Relaxed structures: GdNiO3

The amount of N in GdNiO3 was varied, by putting it in place of one O atom in cells of 20 and 10 atoms. In each cell the atoms and the lattice relaxed.

GdNiO3 (R-3c), spin-polarized, relaxed in r2SCAN:
{"group": "R-3c", "cell": {"a": 5.401, "c": 12.585}, "sites": [["Gd", "6a", 0, 0, 0.25], ["Ni", "6b", 0, 0, 0], ["O", "18e", 0, 0.421, 0.25]]}

GdNiO3 (R-3c), spin-polarized, relaxed in HSE06:
{"group": "R-3c", "cell": {"a": 5.403, "c": 12.624}, "sites": [["Gd", "6a", 0, 0, 0.25], ["Ni", "6b", 0, 0, 0], ["O", "18e", 0, 0.4208, 0.25]]}

N substituting for O in GdNiO3 (R-3c), 8.33% N, spin-polarized, relaxed in PBEsol:
20
Lattice="-2.7063 4.6218 -0.04 2.7063 4.6218 -0.04 0 -3.0113 -8.2516" pbc="T T T"
O -1.522 0.46 -7.276
Gd -0.007 3.128 -7.261
O 0.43 -1.51 -7.203
O 1.166 1.178 -7.21
Ni 0.025 0.033 -6.212
O -0.423 1.584 -5.187
O 1.593 3.555 -5.21
O -1.114 4.236 -5.204
Gd 0.015 6.206 -5.227
Ni 0.025 3.136 -4.162
O 1.166 1.991 -3.165
O 0.43 4.679 -3.171
Gd -0.007 0.041 -3.114
O -1.522 2.709 -3.098
Ni -0.008 6.253 -2.081
Gd -0.052 3.09 -1.061
O -1.208 5.041 -1.12
N -0.477 7.712 -1.101
O 1.498 5.761 -1.043
Ni -0.008 9.171 -0.122

N substituting for O in GdNiO3 (R-3c), 8.33% N, spin-polarized, relaxed in r2SCAN:
20
Lattice="-2.7022 4.6714 -0.0011 2.7022 4.6714 -0.0011 0 -3.114 -8.3731" pbc="T T T"
O 0.404 -1.585 -7.302
O -1.565 0.404 -7.321
O 1.138 1.135 -7.336
Gd -0.022 3.11 -7.338
Ni 0.01 -0.008 -6.282
O -1.114 4.247 -5.259
O -0.404 1.557 -5.234
O 1.588 3.54 -5.21
Gd 0.009 6.229 -5.235
Ni 0.01 3.123 -4.186
O 0.404 4.7 -3.166
Gd -0.022 0.004 -3.13
O 1.138 1.979 -3.132
O -1.565 2.711 -3.147
Ni 0.011 6.274 -2.069
O 1.567 5.809 -1.057
Gd -0.018 3.114 -1.047
O -1.135 5.091 -1.039
N -0.443 7.786 -1.049
Ni 0.011 9.297 -0.029

N substituting for O in GdNiO3 (R-3c), 8.33% N, spin-polarized, relaxed in HSE06 (doubtful: the cells may differ in a second way, such as a distortion that only some of them made, so their differences needn't come from the stated change):
20
Lattice="-2.757 4.6376 -0.0119 2.757 4.6376 -0.0119 0 -3.0728 -8.3841" pbc="T T T"
O 1.072 1.129 -7.407
Gd -0.045 3.117 -7.358
O 0.432 -1.486 -7.331
O -1.656 0.437 -7.342
Ni 0.043 0.012 -6.291
O -0.987 4.209 -5.306
Gd 0.098 6.195 -5.261
O -0.392 1.558 -5.249
O 1.77 3.544 -5.204
Ni 0.043 3.103 -4.207
O -1.656 2.678 -3.156
O 0.432 4.602 -3.167
Gd -0.045 -0.002 -3.14
O 1.072 1.986 -3.091
Ni -0.034 6.195 -2.112
Gd -0.044 3.094 -1.057
O -1.201 5.04 -1.069
O 1.556 5.786 -1.057
N -0.422 7.732 -1.069
Ni 2.723 4.631 -0.014

N substituting for O in GdNiO3 (R-3c), 16.7% N, spin-polarized, relaxed in PBEsol:
10
Lattice="2.7149 1.4963 4.114 -2.7149 1.4963 4.114 0 -3.1201 4.1628" pbc="T T T"
Gd -0.024 -0.032 3.098
O -1.541 0.351 5.128
O 0.413 -1.592 5.179
O 1.174 1.082 5.181
Ni 0.023 -0.012 6.233
O -1.148 -1.187 7.235
O 1.567 -0.501 7.237
N -0.451 1.464 7.212
Ni 0.023 2.941 8.19
Gd -0.036 -0.096 9.293

N substituting for O in GdNiO3 (R-3c), 16.7% N, spin-polarized, relaxed in r2SCAN:
10
Lattice="2.7173 1.5356 4.172 -2.7173 1.5356 4.172 0 -3.119 4.1912" pbc="T T T"
Gd -0.021 -0.012 3.134
O 0.399 -1.571 5.229
O -1.563 0.387 5.218
O 1.155 1.125 5.222
Ni 0.023 0.013 6.293
O -1.125 -1.149 7.339
O 1.592 -0.458 7.292
N -0.44 1.524 7.306
Ni 0.023 3.034 8.318
Gd -0.044 -0.036 9.401

N substituting for O in GdNiO3 (R-3c), 16.7% N, spin-polarized, relaxed in HSE06:
10
Lattice="2.7116 1.5837 4.2527 -2.7116 1.5837 4.2527 0 -3.1009 4.2298" pbc="T T T"
Gd -0.091 0.017 3.184
Ni -2.707 1.581 4.249
O -1.442 0.431 5.151
O 0.491 -1.534 5.299
O 1.269 1.186 5.469
Ni 0.005 0.035 6.371
O -1.274 -1.129 7.269
N -0.439 1.6 7.436
O 1.438 -0.355 7.581
Gd 0.038 0.05 9.551
